Computed properties of Na2ThF6 (P-31m)

The starting structure is a calculated one from the Alexandria database (agm002270041).

HSE06: hybrid DFT (our DFT code), gave the structure
r2SCAN: meta-GGA DFT (our DFT code), relaxed for itself
r2SCAN+D3(BJ)-ATM+SOC: meta-GGA DFT (our DFT code), relaxed for itself
HSE12+SOC: hybrid DFT (our DFT code), at the HSE06 geometry

Computing times, on virtual CPUs of a shared AMD EPYC server
Method | k-points | One run
HSE06 (our DFT code) | 5×5×5 | 40 s on 2 CPUs
HSE06 (VASP) | 3×3×3 | not given
r2SCAN (our DFT code) | 5×5×5 | 26 s on 1 CPU
r2SCAN-L (VASP) | 5×5×5 | not given
r2SCAN+D3(BJ)-ATM+SOC (our DFT code) | 5×5×5 | 32 s on 1 CPU
HSE12+SOC (our DFT code) | 3×3×3 | 94 s on 2 CPUs
One run is the wall time to compute the 9-atom cell from scratch, at fixed geometry with those k-points, plus any analysis of its bands, orbitals and charges, which differs between methods. Semilocal runs correct the energies, forces and stresses of HSE06 (VASP) and HSE12+SOC (our DFT code) for a coarse k-mesh, and a single run's time leaves them out.

HSE12 is a refit of the screened hybrid HSE06, with more exact exchange.

Property | Method and value
Band gap (eV) | HSE06 gives 8.94, r2SCAN gives 7.64, r2SCAN+D3(BJ)-ATM+SOC gives 7.49, HSE12+SOC gives 9.28
Formation energy (eV/atom) | HSE06 gives −3.666, r2SCAN gives −3.771, r2SCAN+D3(BJ)-ATM+SOC gives −3.786
Volume per atom (Å³) | HSE06 gives 15.93, r2SCAN gives 15.50, r2SCAN+D3(BJ)-ATM+SOC gives 15.31
Harmonic-mean electron mass (m_e) | HSE12+SOC gives 0.569

In HSE06 the gap is direct; the valence edge is mainly F p; the conduction edge is mainly F s, Na s and Th s.

At 0 K, PBEsol in our DFT code finds no imaginary vibration at the zone centre.

Trigonal, P-31m (No. 162), with a = 5.633 Å, c = 5.216 Å
F 6k (0, 0.3206, 0.246)
Na 2c (1/3, 2/3, 0)
Th 1b (0, 0, 1/2)

Na has 6 F at 2.31 Å; Th has 6 F at 2.24 Å.